Computed properties of SrGeP (P4/nmm)

This crystal was modelled from SrSnP (P4/nmm) by replacing Sn by Ge.

We optimised the atoms and lattice with plane-wave PBEsol in our DFT code, keeping the symmetry. For comparison we relaxed it with the hybrid HSE06 (our DFT code), the machine-learned potential MACE-MPA-0 and r2SCAN (our DFT code).

Computing times, on virtual CPUs of a shared Intel Xeon server
Method | k-points | One run
PBEsol (our DFT code) | 9×9×4 | 83 s on 1 CPU
OFR2 (VASP) | 9×9×4 | not given
r2SCAN (our DFT code) | 9×9×4 | 87 s on 1 CPU
HSE06 (our DFT code) | 7×7×3 | 2.3 min on 2 CPUs
MACE-MPA-0 | n/a | under 1 s on 1 CPU
One run is the wall time to compute the 6-atom cell from scratch, at fixed geometry with those k-points, plus any analysis of its bands, orbitals and charges, which differs between methods.

A machine-learned potential finds that this structure, once disturbed, distorts and gains at least 10 meV per atom. The formation energy's elemental references include orthorhombic P. HSE06 tends to make a metal's bands too wide and its moments too large, so a GGA is often nearer to measurement. The density of states is a broadened average over interpolated bands, and can be 20% or more from the value at the Fermi level itself.

The crystal is tetragonal (P4/nmm). Its primitive cell in extended XYZ format, in Å:
6
Lattice="4.2488 0 0 0 4.2488 0 0 0 8.3905" pbc="T T T"
P 2.124 0 6.899
P 0 2.124 1.492
Sr 2.124 0 1.542
Sr 0 2.124 6.849
Ge 2.124 0 4.65
Ge 0 2.124 3.74

Method | Formation energy (eV/atom) | Volume per atom (Å³) | Density of states at E_F (states/eV per atom) | Highest phonon at Γ (cm⁻¹)
PBEsol | −0.677 | 25.25 | 0.30 | 396
HSE06 | −0.681 | 26.18 | 0.24 | 415
MACE-MPA-0 | −0.666 | 26.78 | n/a | 365
r2SCAN | −0.765 | 26.32 | 0.29 | 412

It has no band gap in PBEsol, and the states at the Fermi level are mainly Ge p and P p. It has none in HSE06 either.

At 0 K, PBEsol finds it unstable against strain.